Relaxed structures: Si2N2O

The amount of Ga in Si2N2O was varied, by putting it in place of one Si atom in cells of 30, 20 and 10 atoms. In each cell the atoms and the lattice relaxed.

Ga substituting for Si in Si2N2O (Cmc21), 8.33% Ga, spin-polarized, relaxed in PBEsol (VASP):
30
Lattice="4.9258 -2.7799 4.5145 4.9091 -2.7861 -4.5001 4.9058 5.5455 0.013" pbc="T T T"
O 8.851 1.486 -4.334
Si 6.024 -1.95 -2.912
Si 8.517 1.918 -2.829
N 6.794 -3.456 -2.482
N 4.356 -2.087 -2.474
N 6.833 2.098 -2.458
N 6.806 -0.675 -2.03
N 4.352 0.676 -2.012
N 9.228 0.714 -1.799
Si 3.568 -0.819 -1.601
Si 8.477 -0.836 -1.575
Si 6.03 0.829 -1.608
Si 10.937 0.822 -1.545
O 8.621 -1.279 -0.01
O 3.749 -1.096 -0.002
O 1.35 1.104 -0.006
O 6.254 1.059 -0.008
O 11.331 1.093 0.017
Si 3.57 -0.801 1.597
Si 8.514 -0.85 1.569
Si 6.015 0.836 1.591
Si 10.992 0.81 1.595
N 9.333 0.609 1.875
N 6.839 -0.649 2.026
N 4.32 0.728 1.95
N 6.819 -3.44 2.49
N 4.403 -1.986 2.489
N 6.688 2.102 2.498
Si 6.052 -1.923 2.903
Ga 8.501 1.901 2.955

Ga substituting for Si in Si2N2O (Cmc21), 12.5% Ga, spin-polarized, relaxed in PBEsol (VASP):
20
Lattice="-0.0106 5.5456 -0.0003 4.9586 -2.7823 4.5492 4.9195 2.7637 -4.5181" pbc="T T T"
Si 3.612 1.931 -2.86
Si 6.017 3.602 -2.937
N 6.83 2.11 -2.482
N 4.344 3.478 -2.523
N 6.709 4.877 -2.037
N 4.327 6.273 -1.839
Si 3.569 4.725 -1.597
Si 6.035 6.381 -1.574
O 1.344 1.067 -0.018
O 6.407 1.089 0.004
O 3.692 4.322 -0.016
O 8.875 4.242 0.182
Si 3.598 -0.83 1.564
Si 6.121 0.821 1.594
N 4.44 0.637 1.893
N 6.894 -0.658 2.068
N 6.854 2.112 2.494
N 4.423 3.548 2.498
Si 6.082 3.621 2.919
Ga 3.585 1.914 2.992

Ga substituting for Si in Si2N2O (Cmc21), 25% Ga, relaxed in PBEsol (VASP):
10
Lattice="-5.0022 0.0128 -0.0019 -0.009 2.7844 -4.5666 0.0053 -2.8063 -4.5798" pbc="T T T"
Si -3.858 0.837 -7.574
Si -1.342 -0.838 -7.523
N -0.533 0.662 -7.27
N -3.028 -0.626 -7.042
O -3.515 -1.777 -4.604
O -1.22 1.414 -4.446
N -3.192 -0.622 -2.136
N -0.542 0.849 -1.915
Ga -1.371 -0.838 -1.607
Si -3.856 0.888 -1.624
